Relaxed structures: In5Al

One point defect at a time was put into In5Al: Al vacancy; In vacancy (site 1 of 3). The perfect cell has 36 atoms. Its lattice was held, and the atoms relaxed.

In5Al (Cmmm), relaxed in r2SCAN+SOC:
{"group": "Cmmm", "cell": {"a": 5.099, "b": 13.3, "c": 4.381}, "sites": [["Al", "2c", 0, 0.5, 0.5], ["In", "2a", 0, 0, 0], ["In", "4i", 0, 0.3437, 0], ["In", "4j", 0, 0.1674, 0.5]]}

A neutral Al vacancy in In5Al (Cmmm), 36-atom cell, relaxed in r2SCAN:
{"group": "C2/m", "cell": {"a": 15.288, "b": 13.305, "c": 10.148, "beta": 120.15}, "sites": [["Al", "2a", 0, 0, 0], ["Al", "4i", 0.1693, 0, 0.5159], ["Al", "4i", 0.2218, 0.5, 0.0348], ["In", "4g", 0, 0.3199, 0], ["In", "4h", 0, 0.2187, 0.5], ["In", "4i", 0.0609, 0, 0.6916], ["In", "4i", 0.1137, 0.5, 0.2087], ["In", "4i", 0.2394, 0.5, 0.7318], ["In", "8j", 0.0733, 0.3739, 0.769], ["In", "8j", 0.0863, 0.1479, 0.2591], ["In", "8j", 0.1526, 0.1592, 0.9952], ["In", "8j", 0.1712, 0.343, 0.4705], ["In", "8j", 0.2274, 0.1812, 0.7521]]}

A neutral Al vacancy in In5Al (Cmmm), 36-atom cell, relaxed in PBEsol:
{"group": "C2/m", "cell": {"a": 15.135, "b": 13.202, "c": 10.073, "beta": 120.05}, "sites": [["Al", "2a", 0, 0, 0], ["Al", "4i", 0.163, 0, 0.5028], ["Al", "4i", 0.1825, 0.5, 0.0217], ["In", "4g", 0, 0.3266, 0], ["In", "4h", 0, 0.1812, 0.5], ["In", "4i", 0.0782, 0, 0.7352], ["In", "4i", 0.088, 0.5, 0.2355], ["In", "4i", 0.2396, 0, 0.2339], ["In", "8j", 0.0815, 0.3606, 0.748], ["In", "8j", 0.0848, 0.1587, 0.2551], ["In", "8j", 0.1634, 0.1704, 0.9867], ["In", "8j", 0.1645, 0.3446, 0.4981], ["In", "8j", 0.246, 0.1678, 0.7417]]}

A neutral Al vacancy in In5Al (Cmmm), 36-atom cell, relaxed in r2SCAN+SOC:
{"group": "C2/m", "cell": {"a": 15.296, "b": 13.3, "c": 10.137, "beta": 120.2}, "sites": [["Al", "2a", 0, 0, 0], ["Al", "4i", 0.169, 0, 0.5157], ["Al", "4i", 0.2224, 0.5, 0.0356], ["In", "4g", 0, 0.3198, 0], ["In", "4h", 0, 0.2196, 0.5], ["In", "4i", 0.0608, 0, 0.6908], ["In", "4i", 0.1136, 0.5, 0.2082], ["In", "4i", 0.2392, 0.5, 0.7316], ["In", "8j", 0.0734, 0.3739, 0.7696], ["In", "8j", 0.0863, 0.1477, 0.259], ["In", "8j", 0.1523, 0.1591, 0.995], ["In", "8j", 0.1714, 0.3431, 0.4701], ["In", "8j", 0.2275, 0.1815, 0.7523]]}

A neutral In vacancy (site 1 of 3) in In5Al (Cmmm), 36-atom cell, relaxed in r2SCAN:
{"group": "C2/m", "cell": {"a": 15.288, "b": 13.305, "c": 10.148, "beta": 120.15}, "sites": [["Al", "4i", 0.0719, 0.5, 0.2829], ["Al", "4i", 0.0832, 0, 0.7366], ["Al", "4i", 0.2338, 0.5, 0.6891], ["In", "2d", 0, 0.5, 0.5], ["In", "4g", 0, 0.2814, 0], ["In", "4h", 0, 0.1622, 0.5], ["In", "4i", 0.111, 0.5, 0.0212], ["In", "4i", 0.2074, 0, 0.5724], ["In", "8j", 0.0812, 0.1251, 0.2606], ["In", "8j", 0.0891, 0.3397, 0.77], ["In", "8j", 0.161, 0.318, 0.4848], ["In", "8j", 0.1683, 0.1197, 0.0214], ["In", "8j", 0.2458, 0.1785, 0.7918]]}

A neutral In vacancy (site 1 of 3) in In5Al (Cmmm), 36-atom cell, relaxed in PBEsol:
{"group": "C2/m", "cell": {"a": 15.135, "b": 13.202, "c": 10.073, "beta": 120.05}, "sites": [["Al", "4i", 0.068, 0.5, 0.2395], ["Al", "4i", 0.0871, 0, 0.7329], ["Al", "4i", 0.2356, 0.5, 0.7089], ["In", "2d", 0, 0.5, 0.5], ["In", "4g", 0, 0.3165, 0], ["In", "4h", 0, 0.1625, 0.5], ["In", "4i", 0.156, 0.5, 0.019], ["In", "4i", 0.1954, 0, 0.5458], ["In", "8j", 0.0771, 0.1314, 0.2432], ["In", "8j", 0.0892, 0.3341, 0.7644], ["In", "8j", 0.1568, 0.3278, 0.4739], ["In", "8j", 0.1623, 0.13, 0.0058], ["In", "8j", 0.247, 0.3144, 0.2335]]}

A neutral In vacancy (site 1 of 3) in In5Al (Cmmm), 36-atom cell, relaxed in r2SCAN+SOC:
{"group": "C2/m", "cell": {"a": 15.296, "b": 13.3, "c": 10.137, "beta": 120.2}, "sites": [["Al", "4i", 0.0723, 0.5, 0.2845], ["Al", "4i", 0.0826, 0, 0.7368], ["Al", "4i", 0.2338, 0.5, 0.6886], ["In", "2d", 0, 0.5, 0.5], ["In", "4g", 0, 0.2805, 0], ["In", "4h", 0, 0.1622, 0.5], ["In", "4i", 0.1101, 0.5, 0.0213], ["In", "4i", 0.2079, 0, 0.574], ["In", "8j", 0.082, 0.1249, 0.2617], ["In", "8j", 0.0894, 0.34, 0.7704], ["In", "8j", 0.1611, 0.3176, 0.4852], ["In", "8j", 0.1678, 0.1196, 0.0215], ["In", "8j", 0.2454, 0.1783, 0.7928]]}
